Relaxed structures: LaSn3

In LaSn3, every La atom was replaced by Y or Au. Each began in the structure of LaSn3, and the atoms and the lattice relaxed within its symmetry.

LaSn3 (Pm-3m), relaxed in revPBE (SIESTA):
{"group": "Pm-3m", "cell": {"a": 4.884}, "sites": [["La", "1a", 0, 0, 0], ["Sn", "3c", 0, 0.5, 0.5]]}

YSn3 (Pm-3m), relaxed in PBEsol (VASP):
{"group": "Pm-3m", "cell": {"a": 4.645}, "sites": [["Sn", "3c", 0, 0.5, 0.5], ["Y", "1a", 0, 0, 0]]}

YSn3 (Pm-3m), relaxed in revPBE (SIESTA):
{"group": "Pm-3m", "cell": {"a": 4.775}, "sites": [["Sn", "3c", 0, 0.5, 0.5], ["Y", "1a", 0, 0, 0]]}
